Crystal record: ScTaO4 (P2/m)

The starting structure is that of HfS2 (P-3m1), with S replaced by O and Hf replaced by equal parts of Sc and Ta in one ordered arrangement.

How was it computed?
VASP relaxed the cell in r2SCAN+D3(BJ), with PBE PAW potentials (O, Sc_sv, Ta_pv), a 520 eV cutoff, Gaussian smearing of 0.02 eV. That geometry also served for the hybrid HSE06+D3(BJ) (our DFT code) and the hybrid HISS+SOC (our DFT code). A copy was also relaxed with rVV10 (VASP).

Computing times, on virtual CPUs of a shared AMD EPYC server
Method | k-points | One run
r2SCAN+D3(BJ) (VASP) | 5×8×4 | not given
rVV10 (VASP) | 5×8×4 | not given
TASK (VASP) | 5×8×4 | not given
r2SCAN (GPAW) | 5×8×4 | not given
HSE06+D3(BJ) (our DFT code) | 3×4×3 | 21 s on 1 CPU
HISS+SOC (our DFT code) | 3×4×3 | 95 s on 1 CPU
One run is the wall time to compute the 6-atom cell from scratch, at fixed geometry with those k-points, plus any analysis of its bands, orbitals and charges, which differs between methods.

Optical values are for the mean permittivity over polarisations, from direct transitions, broadened by 0.1 eV or more, and lack excitons, local fields and phonons. They have a k-mesh of their own (8×14×6), which can leave them a few per cent off. For HSE06+D3(BJ) and HISS+SOC they come from the transitions of r2SCAN+D3(BJ), all moved by the difference between the direct gaps, which can jump by a few tenths of an eV where that gap changes its k-point or its bands. The onset of absorption is not the band gap. In tests on known crystals, it was typically 23% too low in PBEsol and 8% too low in r2SCAN, but 9% too high with the hybrid HSE06. In tests on transparent crystals, the index at 589 nm was typically 11% too high in PBEsol and 6% too high in r2SCAN, and 3 or 4% off with the hybrid HSE06. In tests on known crystals, the index and extinction at 193 nm were typically 0.1 off, and at times 0.6. A method whose gap is too narrow can find absorption in a crystal that is really transparent at that wavelength. HISS is a doubly range-separated hybrid on PBE, with exact exchange only at middle range.

Where are the atoms?
The crystal is monoclinic (P2/m). Its primitive cell in extended XYZ format, in Å:
6
Lattice="4.5697 0 0.0211 0 3.1328 0 0.0233 0 5.4922" pbc="T T T"
O 0.948 1.566 4.47
O 3.588 0 3.583
O 1.005 0 1.931
O 3.645 1.566 1.043
Sc 0 0 0
Ta 0.012 1.566 2.746

Sc has 6 O at 2.09 to 2.18 Å; Ta has 6 O at 1.96 to 2.03 Å.

What is known of its stability?
At 0 K, rVV10 finds no imaginary vibration at the zone centre.

What does the calculation predict?
Property | r2SCAN+D3(BJ) | HSE06+D3(BJ) | rVV10 | HISS+SOC
Band gap (eV) | 3.91 | 5.01 | 3.21 | 5.78
Formation energy (eV/atom) | −3.263 | n/a | −3.154 | n/a
Volume per atom (Å³) | 13.10 | n/a | 13.39 | n/a
Onset of strong absorption (10 per μm), in eV | 4.67 | 5.69 | 4.03 | 6.42
Reflectance at 589 nm (%) | 13.7 | 11.9 | 16.3 | 10.9
Refractive index at 589 nm | 2.18 | 2.05 | 2.36 | 1.99
Extinction coefficient at 193 nm | 1.13 | 0.97 | 0.88 | 0.15

In r2SCAN+D3(BJ) the gap is indirect; the valence edge is mainly O p; the conduction edge is mainly Ta d.